Relaxed structures: PtCu8

Films of PtCu8 with (001) faces were cut to different thicknesses. Each has the bulk's composition, and bare surfaces. The in-plane lattice was held at the bulk's, and all atoms relaxed.

The (001) surface of PtCu8 (I4/mmm), 3.6 Å film, relaxed in r2SCAN (VASP):
18
Lattice="7.6785 0 0 0 7.6785 0 0 0 14.8164" pbc="T T F"
Cu 1.315 1.315 6.53
Cu 6.363 1.315 6.53
Cu 1.315 6.363 6.53
Cu 6.363 6.363 6.53
Cu 3.839 1.261 6.559
Cu 1.261 3.839 6.559
Pt 3.839 3.839 6.581
Cu 6.417 3.839 6.559
Cu 3.839 6.417 6.559
Pt 0 0 8.236
Cu 2.578 0 8.257
Cu 5.101 0 8.257
Cu 2.524 2.524 8.286
Cu 5.154 2.524 8.286
Cu 0 2.578 8.257
Cu 0 5.101 8.257
Cu 2.524 5.154 8.286
Cu 5.154 5.154 8.286

The (001) surface of PtCu8 (I4/mmm), 3.6 Å film, relaxed in PBEsol (VASP):
18
Lattice="7.6492 0 0 0 7.6492 0 0 0 14.8164" pbc="T T F"
Cu 1.31 1.31 6.526
Cu 6.339 1.31 6.526
Cu 1.31 6.339 6.526
Cu 6.339 6.339 6.526
Cu 3.825 1.262 6.565
Cu 1.262 3.825 6.565
Pt 3.825 3.825 6.591
Cu 6.387 3.825 6.565
Cu 3.825 6.387 6.565
Pt 0 0 8.225
Cu 2.563 0 8.252
Cu 5.086 0 8.252
Cu 2.515 2.515 8.29
Cu 5.135 2.515 8.29
Cu 0 2.563 8.252
Cu 0 5.086 8.252
Cu 2.515 5.135 8.29
Cu 5.135 5.135 8.29

The (001) surface of PtCu8 (I4/mmm), 5.4 Å film, relaxed in r2SCAN (VASP):
27
Lattice="7.6785 0 0 0 7.6785 0 0 0 16.6327" pbc="T T F"
Pt 3.839 3.839 6.439
Cu 3.839 1.263 6.537
Cu 1.263 3.839 6.537
Cu 6.415 3.839 6.537
Cu 3.839 6.415 6.537
Cu 1.32 1.32 6.568
Cu 6.359 1.32 6.568
Cu 1.32 6.359 6.568
Cu 6.359 6.359 6.568
Pt 0 0 8.316
Cu 2.605 0 8.316
Cu 5.074 0 8.316
Cu 0 2.605 8.316
Cu 2.571 2.571 8.316
Cu 5.108 2.571 8.316
Cu 0 5.074 8.316
Cu 2.571 5.108 8.316
Cu 5.108 5.108 8.316
Cu 1.32 1.32 10.065
Cu 3.839 1.263 10.096
Cu 6.359 1.32 10.065
Cu 1.263 3.839 10.096
Cu 6.415 3.839 10.096
Cu 1.32 6.359 10.065
Cu 3.839 6.415 10.096
Cu 6.359 6.359 10.065
Pt 3.839 3.839 10.194

The (001) surface of PtCu8 (I4/mmm), 5.4 Å film, relaxed in PBEsol (VASP):
27
Lattice="7.6492 0 0 0 7.6492 0 0 0 16.6327" pbc="T T F"
Cu 3.825 1.262 6.547
Cu 1.262 3.825 6.547
Pt 3.825 3.825 6.452
Cu 6.387 3.825 6.547
Cu 3.825 6.387 6.547
Cu 1.311 1.311 6.571
Cu 6.338 1.311 6.571
Cu 1.311 6.338 6.571
Cu 6.338 6.338 6.571
Pt 0 0 8.316
Cu 2.592 0 8.316
Cu 5.057 0 8.316
Cu 0 2.592 8.316
Cu 2.558 2.558 8.316
Cu 5.091 2.558 8.316
Cu 0 5.057 8.316
Cu 2.558 5.091 8.316
Cu 5.091 5.091 8.316
Cu 1.311 1.311 10.062
Cu 3.825 1.262 10.085
Cu 6.338 1.311 10.062
Cu 1.262 3.825 10.085
Cu 6.387 3.825 10.085
Cu 1.311 6.338 10.062
Cu 6.338 6.338 10.062
Cu 3.825 6.387 10.085
Pt 3.825 3.825 10.18

The (001) surface of PtCu8 (I4/mmm), 7.3 Å film, relaxed in r2SCAN (VASP):
36
Lattice="7.6785 0 0 0 7.6785 0 0 0 18.4491" pbc="T T F"
Cu 1.328 1.328 6.533
Cu 3.839 1.265 6.535
Cu 6.351 1.328 6.533
Cu 1.265 3.839 6.535
Pt 3.839 3.839 6.476
Cu 6.414 3.839 6.535
Cu 1.328 6.351 6.533
Cu 3.839 6.414 6.535
Cu 6.351 6.351 6.533
Pt 0 0 8.238
Cu 2.596 0 8.297
Cu 5.082 0 8.297
Cu 2.548 2.548 8.316
Cu 5.13 2.548 8.316
Cu 0 2.596 8.297
Cu 0 5.082 8.297
Cu 2.548 5.13 8.316
Cu 5.13 5.13 8.316
Cu 1.291 1.291 10.133
Cu 6.387 1.291 10.133
Cu 1.291 6.387 10.133
Cu 6.387 6.387 10.133
Cu 3.839 1.243 10.152
Cu 1.243 3.839 10.152
Pt 3.839 3.839 10.211
Cu 6.436 3.839 10.152
Cu 3.839 6.436 10.152
Cu 2.574 0 11.915
Cu 5.104 0 11.915
Cu 2.512 2.512 11.916
Cu 5.167 2.512 11.916
Cu 0 2.574 11.915
Cu 0 5.104 11.915
Cu 2.512 5.167 11.916
Cu 5.167 5.167 11.916
Pt 0 0 11.973

The (001) surface of PtCu8 (I4/mmm), 7.3 Å film, relaxed in PBEsol (VASP):
36
Lattice="7.6492 0 0 0 7.6492 0 0 0 18.4491" pbc="T T F"
Cu 1.323 1.323 6.549
Cu 6.326 1.323 6.549
Pt 3.825 3.825 6.496
Cu 1.323 6.326 6.549
Cu 6.326 6.326 6.549
Cu 3.825 1.263 6.553
Cu 1.263 3.825 6.553
Cu 6.387 3.825 6.553
Cu 3.825 6.387 6.553
Pt 0 0 8.243
Cu 2.585 0 8.305
Cu 5.064 0 8.305
Cu 2.541 2.541 8.326
Cu 5.109 2.541 8.326
Cu 0 2.585 8.305
Cu 0 5.064 8.305
Cu 2.541 5.109 8.326
Cu 5.109 5.109 8.326
Cu 3.825 1.24 10.144
Cu 1.284 1.284 10.123
Cu 6.365 1.284 10.123
Cu 1.24 3.825 10.144
Cu 6.409 3.825 10.144
Cu 1.284 6.365 10.123
Cu 3.825 6.409 10.144
Cu 6.365 6.365 10.123
Pt 3.825 3.825 10.206
Cu 2.562 0 11.896
Cu 5.087 0 11.896
Cu 2.502 2.502 11.9
Cu 5.148 2.502 11.9
Cu 0 2.562 11.896
Cu 0 5.087 11.896
Cu 2.502 5.148 11.9
Cu 5.148 5.148 11.9
Pt 0 0 11.953
